Relaxed structures: Ir2ZnB2

In Ir2ZnB2, one Zn atom in 5 was replaced by Mg, Al or Au. All runs used one cell of 25 atoms, in which the atoms and the lattice relaxed.

Ir2ZnB2 (I4/mmm), relaxed in PBEsol (VASP):
{"group": "I4/mmm", "cell": {"a": 2.955, "c": 12.616}, "sites": [["B", "4d", 0, 0.5, 0.25], ["Ir", "4e", 0, 0, 0.3733], ["Zn", "2a", 0, 0, 0]]}

Ir2ZnB2 (I4/mmm), relaxed in r2SCAN (VASP):
{"group": "I4/mmm", "cell": {"a": 2.969, "c": 12.667}, "sites": [["B", "4d", 0, 0.5, 0.25], ["Ir", "4e", 0, 0, 0.3727], ["Zn", "2a", 0, 0, 0]]}

Mg substituting for Zn in Ir2ZnB2 (I4/mmm), 1 in 5, relaxed in PBEsol (VASP):
{"group": "I4/m", "cell": {"a": 6.614, "c": 12.687}, "sites": [["B", "4d", 0, 0.5, 0.25], ["B", "16i", 0.1005, 0.8005, 0.2489], ["Ir", "4e", 0, 0, 0.3718], ["Ir", "16i", 0.1009, 0.3028, 0.1274], ["Mg", "2a", 0, 0, 0], ["Zn", "8h", 0.1018, 0.2992, 0.5]]}

Mg substituting for Zn in Ir2ZnB2 (I4/mmm), 1 in 5, relaxed in r2SCAN (VASP):
{"group": "I4/m", "cell": {"a": 6.647, "c": 12.73}, "sites": [["B", "4d", 0, 0.5, 0.25], ["B", "16i", 0.1006, 0.8005, 0.249], ["Ir", "4e", 0, 0, 0.3714], ["Ir", "16i", 0.1007, 0.3025, 0.1278], ["Mg", "2a", 0, 0, 0], ["Zn", "8h", 0.1016, 0.2992, 0.5]]}

Al substituting for Zn in Ir2ZnB2 (I4/mmm), 1 in 5, relaxed in PBEsol (VASP):
{"group": "I4/m", "cell": {"a": 6.649, "c": 12.494}, "sites": [["Al", "2a", 0, 0, 0], ["B", "4d", 0, 0.5, 0.25], ["B", "16i", 0.1012, 0.7999, 0.2501], ["Ir", "4e", 0, 0, 0.3728], ["Ir", "16i", 0.0987, 0.2991, 0.1253], ["Zn", "8h", 0.0987, 0.298, 0.5]]}

Al substituting for Zn in Ir2ZnB2 (I4/mmm), 1 in 5, relaxed in r2SCAN (VASP):
{"group": "I4/m", "cell": {"a": 6.676, "c": 12.559}, "sites": [["Al", "2a", 0, 0, 0], ["B", "4d", 0, 0.5, 0.25], ["B", "16i", 0.1013, 0.7998, 0.2502], ["Ir", "4e", 0, 0, 0.3721], ["Ir", "16i", 0.0985, 0.2987, 0.1259], ["Zn", "8h", 0.0988, 0.2978, 0.5]]}

Au substituting for Zn in Ir2ZnB2 (I4/mmm), 1 in 5, relaxed in PBEsol (VASP):
{"group": "I4/m", "cell": {"a": 6.6, "c": 12.903}, "sites": [["Au", "2a", 0, 0, 0], ["B", "4d", 0, 0.5, 0.25], ["B", "16i", 0.0971, 0.801, 0.2502], ["Ir", "4e", 0, 0, 0.3733], ["Ir", "16i", 0.1029, 0.3027, 0.1306], ["Zn", "8h", 0.1008, 0.3024, 0.5]]}

Au substituting for Zn in Ir2ZnB2 (I4/mmm), 1 in 5, relaxed in r2SCAN (VASP):
{"group": "I4/m", "cell": {"a": 6.64, "c": 12.948}, "sites": [["Au", "2a", 0, 0, 0], ["B", "4d", 0, 0.5, 0.25], ["B", "16i", 0.097, 0.8009, 0.2502], ["Ir", "4e", 0, 0, 0.3727], ["Ir", "16i", 0.1029, 0.3028, 0.1313], ["Zn", "8h", 0.1006, 0.3023, 0.5]]}
